Relaxed structures: Li2PtSb

In Li2PtSb, every Pt atom was replaced by Rh, Pd or Ir. Each began in the structure of Li2PtSb, and the atoms and the lattice relaxed within its symmetry.

Li2PtSb (F-43m), relaxed in r2SCAN (our DFT code):
{"group": "F-43m", "cell": {"a": 6.31}, "sites": [["Li", "4a", 0, 0, 0], ["Li", "4c", 0.25, 0.25, 0.25], ["Pt", "4b", 0, 0, 0.5], ["Sb", "4d", 0.25, 0.25, 0.75]]}

Li2PtSb (F-43m), relaxed in WC (GPAW):
{"group": "F-43m", "cell": {"a": 6.309}, "sites": [["Li", "4a", 0, 0, 0], ["Li", "4c", 0.25, 0.25, 0.25], ["Pt", "4b", 0, 0, 0.5], ["Sb", "4d", 0.25, 0.25, 0.75]]}

Li2PtSb (F-43m), relaxed in r2SCAN-L (VASP):
{"group": "F-43m", "cell": {"a": 6.334}, "sites": [["Li", "4a", 0, 0, 0], ["Li", "4c", 0.25, 0.25, 0.25], ["Pt", "4b", 0, 0, 0.5], ["Sb", "4d", 0.25, 0.25, 0.75]]}

Li2PtSb (F-43m), relaxed in SCAN (GPAW):
{"group": "F-43m", "cell": {"a": 6.24}, "sites": [["Li", "4a", 0, 0, 0], ["Li", "4c", 0.25, 0.25, 0.25], ["Pt", "4b", 0, 0, 0.5], ["Sb", "4d", 0.25, 0.25, 0.75]]}

Li2PtSb (F-43m), relaxed in HSEsol (our DFT code):
{"group": "F-43m", "cell": {"a": 6.239}, "sites": [["Li", "4a", 0, 0, 0], ["Li", "4c", 0.25, 0.25, 0.25], ["Pt", "4b", 0, 0, 0.5], ["Sb", "4d", 0.25, 0.25, 0.75]]}

Li2PtSb (F-43m), relaxed in HSE06 (our DFT code):
{"group": "F-43m", "cell": {"a": 6.287}, "sites": [["Li", "4a", 0, 0, 0], ["Li", "4c", 0.25, 0.25, 0.25], ["Pt", "4b", 0, 0, 0.5], ["Sb", "4d", 0.25, 0.25, 0.75]]}

Li2RhSb (F-43m), relaxed in PBEsol (our DFT code):
{"group": "F-43m", "cell": {"a": 6.188}, "sites": [["Li", "4a", 0, 0, 0], ["Li", "4c", 0.25, 0.25, 0.25], ["Rh", "4b", 0, 0, 0.5], ["Sb", "4d", 0.25, 0.25, 0.75]]}

Li2RhSb (F-43m), relaxed in WC (GPAW):
{"group": "F-43m", "cell": {"a": 6.225}, "sites": [["Li", "4a", 0, 0, 0], ["Li", "4c", 0.25, 0.25, 0.25], ["Rh", "4b", 0, 0, 0.5], ["Sb", "4d", 0.25, 0.25, 0.75]]}

Li2RhSb (F-43m), relaxed in r2SCAN-L (VASP):
{"group": "F-43m", "cell": {"a": 6.248}, "sites": [["Li", "4a", 0, 0, 0], ["Li", "4c", 0.25, 0.25, 0.25], ["Rh", "4b", 0, 0, 0.5], ["Sb", "4d", 0.25, 0.25, 0.75]]}

Li2RhSb (F-43m), relaxed in SCAN (GPAW):
{"group": "F-43m", "cell": {"a": 6.187}, "sites": [["Li", "4a", 0, 0, 0], ["Li", "4c", 0.25, 0.25, 0.25], ["Rh", "4b", 0, 0, 0.5], ["Sb", "4d", 0.25, 0.25, 0.75]]}

Li2RhSb (F-43m), relaxed in HSEsol (our DFT code):
{"group": "F-43m", "cell": {"a": 6.144}, "sites": [["Li", "4a", 0, 0, 0], ["Li", "4c", 0.25, 0.25, 0.25], ["Rh", "4b", 0, 0, 0.5], ["Sb", "4d", 0.25, 0.25, 0.75]]}

Li2RhSb (F-43m), relaxed in HSE06 (our DFT code):
{"group": "F-43m", "cell": {"a": 6.192}, "sites": [["Li", "4a", 0, 0, 0], ["Li", "4c", 0.25, 0.25, 0.25], ["Rh", "4b", 0, 0, 0.5], ["Sb", "4d", 0.25, 0.25, 0.75]]}

Li2RhSb (F-43m), relaxed in rev-vdW-DF2 (CP2K):
{"group": "F-43m", "cell": {"a": 6.333}, "sites": [["Li", "4a", 0, 0, 0], ["Li", "4c", 0.25, 0.25, 0.25], ["Rh", "4b", 0, 0, 0.5], ["Sb", "4d", 0.25, 0.25, 0.75]]}

Li2PdSb (F-43m), relaxed in WC (GPAW):
{"group": "F-43m", "cell": {"a": 6.325}, "sites": [["Li", "4a", 0, 0, 0], ["Li", "4c", 0.25, 0.25, 0.25], ["Pd", "4b", 0, 0, 0.5], ["Sb", "4d", 0.25, 0.25, 0.75]]}

Li2PdSb (F-43m), relaxed in r2SCAN-L (VASP):
{"group": "F-43m", "cell": {"a": 6.362}, "sites": [["Li", "4a", 0, 0, 0], ["Li", "4c", 0.25, 0.25, 0.25], ["Pd", "4b", 0, 0, 0.5], ["Sb", "4d", 0.25, 0.25, 0.75]]}

Li2PdSb (F-43m), relaxed in SCAN (GPAW):
{"group": "F-43m", "cell": {"a": 6.288}, "sites": [["Li", "4a", 0, 0, 0], ["Li", "4c", 0.25, 0.25, 0.25], ["Pd", "4b", 0, 0, 0.5], ["Sb", "4d", 0.25, 0.25, 0.75]]}

Li2PdSb (F-43m), relaxed in HSEsol (our DFT code):
{"group": "F-43m", "cell": {"a": 6.269}, "sites": [["Li", "4a", 0, 0, 0], ["Li", "4c", 0.25, 0.25, 0.25], ["Pd", "4b", 0, 0, 0.5], ["Sb", "4d", 0.25, 0.25, 0.75]]}

Li2PdSb (F-43m), relaxed in HSE06 (our DFT code):
{"group": "F-43m", "cell": {"a": 6.325}, "sites": [["Li", "4a", 0, 0, 0], ["Li", "4c", 0.25, 0.25, 0.25], ["Pd", "4b", 0, 0, 0.5], ["Sb", "4d", 0.25, 0.25, 0.75]]}

Li2PdSb (F-43m), relaxed in rev-vdW-DF2 (CP2K):
{"group": "F-43m", "cell": {"a": 6.429}, "sites": [["Li", "4a", 0, 0, 0], ["Li", "4c", 0.25, 0.25, 0.25], ["Pd", "4b", 0, 0, 0.5], ["Sb", "4d", 0.25, 0.25, 0.75]]}

Li2IrSb (F-43m), relaxed in PBEsol (our DFT code):
{"group": "F-43m", "cell": {"a": 6.19}, "sites": [["Ir", "4b", 0, 0, 0.5], ["Li", "4a", 0, 0, 0], ["Li", "4c", 0.25, 0.25, 0.25], ["Sb", "4d", 0.25, 0.25, 0.75]]}

Li2IrSb (F-43m), relaxed in WC (GPAW):
{"group": "F-43m", "cell": {"a": 6.215}, "sites": [["Ir", "4b", 0, 0, 0.5], ["Li", "4a", 0, 0, 0], ["Li", "4c", 0.25, 0.25, 0.25], ["Sb", "4d", 0.25, 0.25, 0.75]]}

Li2IrSb (F-43m), relaxed in r2SCAN-L (VASP):
{"group": "F-43m", "cell": {"a": 6.241}, "sites": [["Ir", "4b", 0, 0, 0.5], ["Li", "4a", 0, 0, 0], ["Li", "4c", 0.25, 0.25, 0.25], ["Sb", "4d", 0.25, 0.25, 0.75]]}

Li2IrSb (F-43m), relaxed in SCAN (GPAW):
{"group": "F-43m", "cell": {"a": 6.16}, "sites": [["Ir", "4b", 0, 0, 0.5], ["Li", "4a", 0, 0, 0], ["Li", "4c", 0.25, 0.25, 0.25], ["Sb", "4d", 0.25, 0.25, 0.75]]}

Li2IrSb (F-43m), relaxed in HSEsol (our DFT code):
{"group": "F-43m", "cell": {"a": 6.148}, "sites": [["Ir", "4b", 0, 0, 0.5], ["Li", "4a", 0, 0, 0], ["Li", "4c", 0.25, 0.25, 0.25], ["Sb", "4d", 0.25, 0.25, 0.75]]}

Li2IrSb (F-43m), relaxed in HSE06 (our DFT code):
{"group": "F-43m", "cell": {"a": 6.189}, "sites": [["Ir", "4b", 0, 0, 0.5], ["Li", "4a", 0, 0, 0], ["Li", "4c", 0.25, 0.25, 0.25], ["Sb", "4d", 0.25, 0.25, 0.75]]}

Li2IrSb (F-43m), relaxed in rev-vdW-DF2 (CP2K):
{"group": "F-43m", "cell": {"a": 6.293}, "sites": [["Ir", "4b", 0, 0, 0.5], ["Li", "4a", 0, 0, 0], ["Li", "4c", 0.25, 0.25, 0.25], ["Sb", "4d", 0.25, 0.25, 0.75]]}
